Relaxed structures: Nb2Fe3Co

Hydrostatic pressure was applied to Nb2Fe3Co. The atoms and the lattice relaxed at each pressure.

Nb2Fe3Co (P63/mmc), spin-polarized, relaxed in GAM (VASP) (doubtful):
{"group": "P6_3/mmc", "cell": {"a": 4.911, "c": 7.97}, "sites": [["Co", "2a", 0, 0, 0], ["Fe", "6h", 0.169, 0.3379, 0.75], ["Nb", "4f", "1/3", "2/3", 0.0569]]}

Nb2Fe3Co (P63/mmc), at 4 GPa, spin-polarized, relaxed in PBEsol (VASP):
{"group": "P6_3/mmc", "cell": {"a": 4.66, "c": 7.758}, "sites": [["Co", "2a", 0, 0, 0], ["Fe", "6h", 0.1693, 0.3386, 0.75], ["Nb", "4f", "1/3", "2/3", 0.0662]]}

Nb2Fe3Co (P63/mmc), at 4 GPa, spin-polarized, relaxed in GAM (VASP) (doubtful):
{"group": "P6_3/mmc", "cell": {"a": 4.87, "c": 7.909}, "sites": [["Co", "2a", 0, 0, 0], ["Fe", "6h", 0.1691, 0.3382, 0.75], ["Nb", "4f", "1/3", "2/3", 0.0571]]}

Nb2Fe3Co (P63/mmc), at 8 GPa, spin-polarized, relaxed in PBEsol (VASP):
{"group": "P6_3/mmc", "cell": {"a": 4.639, "c": 7.712}, "sites": [["Co", "2a", 0, 0, 0], ["Fe", "6h", 0.1695, 0.339, 0.75], ["Nb", "4f", "1/3", "2/3", 0.0661]]}

Nb2Fe3Co (P63/mmc), at 8 GPa, spin-polarized, relaxed in GAM (VASP) (doubtful):
{"group": "P6_3/mmc", "cell": {"a": 4.833, "c": 7.855}, "sites": [["Co", "2a", 0, 0, 0], ["Fe", "6h", 0.1692, 0.3384, 0.75], ["Nb", "4f", "1/3", "2/3", 0.0572]]}

Nb2Fe3Co (P63/mmc), at 12 GPa, spin-polarized, relaxed in PBEsol (VASP):
{"group": "P6_3/mmc", "cell": {"a": 4.62, "c": 7.67}, "sites": [["Co", "2a", 0, 0, 0], ["Fe", "6h", 0.1697, 0.3394, 0.75], ["Nb", "4f", "1/3", "2/3", 0.0661]]}

Nb2Fe3Co (P63/mmc), at 12 GPa, spin-polarized, relaxed in GAM (VASP) (doubtful):
{"group": "P6_3/mmc", "cell": {"a": 4.799, "c": 7.806}, "sites": [["Co", "2a", 0, 0, 0], ["Fe", "6h", 0.1692, 0.3385, 0.75], ["Nb", "4f", "1/3", "2/3", 0.0574]]}

Nb2Fe3Co (P63/mmc), at 12 GPa, spin-polarized, relaxed in MS-PBEl (VASP) (doubtful):
{"group": "P6_3/mmc", "cell": {"a": 4.628, "c": 7.877}, "sites": [["Co", "2a", 0, 0, 0], ["Fe", "6h", 0.1686, 0.3371, 0.75], ["Nb", "4f", "1/3", "2/3", 0.0678]]}
